Relaxed structures: WN

One point defect at a time was put into WN: N vacancy; W vacancy; H interstitial. The perfect cell has 36 atoms. Its lattice was held, and the atoms relaxed.

WN (P-3m1), relaxed in PBEsol (Quantum ESPRESSO):
{"group": "P-3m1", "cell": {"a": 2.824, "c": 5.754}, "sites": [["N", "2d", "1/3", "2/3", 0.2499], ["W", "1a", 0, 0, 0], ["W", "1b", 0, 0, 0.5]]}

A neutral N vacancy in WN (P-3m1), 36-atom cell, relaxed in PBEsol (Quantum ESPRESSO):
{"group": "R3m", "cell": {"a": 8.471, "c": 17.262}, "sites": [["N", "3a", 0, 0, 0.4728], ["N", "3a", 0, 0, 0.806], ["N", "9b", 0.2212, 0.1106, 0.9724], ["N", "9b", 0.2212, 0.4425, 0.3043], ["N", "9b", 0.2217, 0.4435, 0.9732], ["N", "18c", 0.0012, 0.3342, 0.8054], ["W", "9b", 0.1098, 0.2197, 0.0556], ["W", "9b", 0.11, 0.555, 0.5549], ["W", "9b", 0.1101, 0.2203, 0.2225], ["W", "9b", 0.1102, 0.5551, 0.2221], ["W", "9b", 0.1105, 0.5553, 0.3888], ["W", "9b", 0.111, 0.5555, 0.0562]]}

A neutral W vacancy in WN (P-3m1), 36-atom cell, relaxed in PBEsol (Quantum ESPRESSO):
{"group": "R-3m", "cell": {"a": 8.471, "c": 17.262}, "sites": [["N", "18h", 0.1089, 0.5544, 0.7479], ["N", "18h", 0.1105, 0.5553, 0.4166], ["N", "18h", 0.1105, 0.2211, 0.4176], ["W", "3b", 0, 0, 0.5], ["W", "6c", 0, 0, 0.1563], ["W", "6c", 0, 0, 0.3309], ["W", "18f", 0, 0.3352, 0], ["W", "18g", 0, 0.3353, 0.5]]}

A neutral H interstitial in WN (P-3m1), 36-atom cell, relaxed in PBEsol (Quantum ESPRESSO):
{"group": "R3m", "cell": {"a": 8.471, "c": 17.262}, "sites": [["H", "3a", 0, 0, 0.9783], ["N", "3a", 0, 0, 0.1947], ["N", "3a", 0, 0, 0.5309], ["N", "3a", 0, 0, 0.8575], ["N", "9b", 0.1017, 0.5508, 0.6976], ["N", "9b", 0.1102, 0.2203, 0.3614], ["N", "9b", 0.1111, 0.2222, 0.6943], ["N", "18c", 0.0007, 0.3338, 0.5278], ["W", "9b", 0.2185, 0.1093, 0.4451], ["W", "9b", 0.2191, 0.4382, 0.6104], ["W", "9b", 0.2208, 0.1104, 0.1111], ["W", "9b", 0.2212, 0.4423, 0.278], ["W", "9b", 0.2218, 0.1109, 0.7771], ["W", "9b", 0.222, 0.444, 0.9444]]}
